Computed properties of PtCuAl2 (I4/mmm)

The starting structure is a calculated one from the Alexandria database (agm003271515).

Method
PBEsol: plane-wave DFT (our DFT code), gave the structure
PET-OMat-S: machine-learned potential, relaxed for itself

Computing times, on virtual CPUs of a shared Intel Xeon server
Method | k-points | One run
PBEsol (our DFT code) | 12×12×12 | 38 s on 1 CPU
r2SCAN (our DFT code) | 12×12×12 | 37 s on 1 CPU
HSE06 (our DFT code) | 10×10×10 | 51 s on 4 CPUs
PET-OMat-S | n/a | under 1 s on 1 CPU
One run is the wall time to compute the 4-atom cell from scratch, at fixed geometry with those k-points, plus any analysis of its bands, orbitals and charges, which differs between methods.

The plasma energy is the unscreened one, from the bands' slopes on the Fermi surface, which was sampled on a fine grid of its own, and not on the k-mesh. It is not the plasmon's energy, which is shifted by transitions between bands. Among metals that have been measured, Drude fits to optical data mostly come within 10% of such values for simple and noble metals. They are up to about 40% lower for transition metals and their compounds, and lower still for strongly correlated ones. The mean over directions is a root mean square. Spin-orbit coupling can matter with Pt: in tests on metals with 5d elements, it lowered the plasma energy by 5% typically and 17% at most. The resistivity is only the part that phonons cause in a perfect, ordered crystal, by the Boltzmann equation with harmonic phonons and no thermal expansion. In tests, half of 74 compounds measured 1.1 to 2 times r2SCAN's value, or 1.2 to 2.1 times PBEsol's, in part from their defects. A quarter measured more, carbides often several times as much, and a few about a third less than was computed. Spin-orbit coupling is left out, and can matter with Pt: in tests with Ta, W, Re, Ir and Pt, leaving it out put the resistivity 4 to 36% low. The mean over directions is the inverse of the mean conductivity, and is near a polycrystal's value.

Properties
Formation energy (eV/atom): PBEsol gives −0.650, PET-OMat-S gives −0.641
Volume per atom (Å³): PBEsol gives 13.61, PET-OMat-S gives 13.99
Resistivity from phonons at 300 K (mean over directions), in μΩ cm: PBEsol gives 10.11
Drude plasma energy (mean over directions), in eV: PBEsol gives 7.29

It has no band gap in PBEsol. It has none in HSE06 either. RPA@r2SCAN in the program VASP has no result, as it didn't converge within the allowed steps.

Stability
At 0 K, PBEsol finds no imaginary vibration in a supercell of 256 atoms.

Structure
{"space_group": "I4/mmm (No. 139)", "abc_angstrom": [4.217, 4.217, 6.123], "angles": [90, 90, 90], "sites": [["Al", "4d", 0, 0.5, 0.25], ["Cu", "2b", 0, 0, 0.5], ["Pt", "2a", 0, 0, 0]]}